W2SeTe3 (Imm2)

This crystal was modelled from Mo2SeTe3 (Imm2; itself made from MoTe2 by substitution) by replacing Mo by W.

How was it computed?
The geometry is from rev-vdW-DF2 (VASP, 450 eV cutoff) under symmetry constraints.

Computing times, on virtual CPUs of a shared server
Method | k-points | One run
rev-vdW-DF2 (VASP) | 9×9×9 | 2.6 min on 16 CPUs
One run is the wall time to compute the 12-atom cell from scratch, at fixed geometry with those k-points, plus any analysis of its bands, orbitals and charges, which differs between methods.

Spin-orbit coupling is left out of the properties listed below, though the crystal holds Te and W.

Where are the atoms?
The crystal is orthorhombic (Imm2). Its primitive cell in extended XYZ format, in Å:
12
Lattice="-3.475 0 0 0 0 -6.0066 1.7375 -14.0045 -3.0033" pbc="T T T"
Se -1.738 -5.396 -5.005
Se 0 -8.608 -2.001
W -1.738 0 -5
W 0 -6.998 -3.997
W 0 0 -2.021
W -1.738 -7.006 -7
Te -1.738 -12.145 -7.021
Te 0 -1.859 -4.018
Te -1.738 -8.869 -4.992
Te 0 -5.136 -1.988
Te 0 -12.166 -4.006
Te -1.738 -1.838 -1.003

What does the calculation predict?
Property | rev-vdW-DF2
Band gap (eV) | 0.81
Formation energy (eV/atom) | −0.160
Volume per atom (Å³) | 24.36

In rev-vdW-DF2 the gap is indirect; the valence edge is mainly W d; the conduction edge is mainly W d.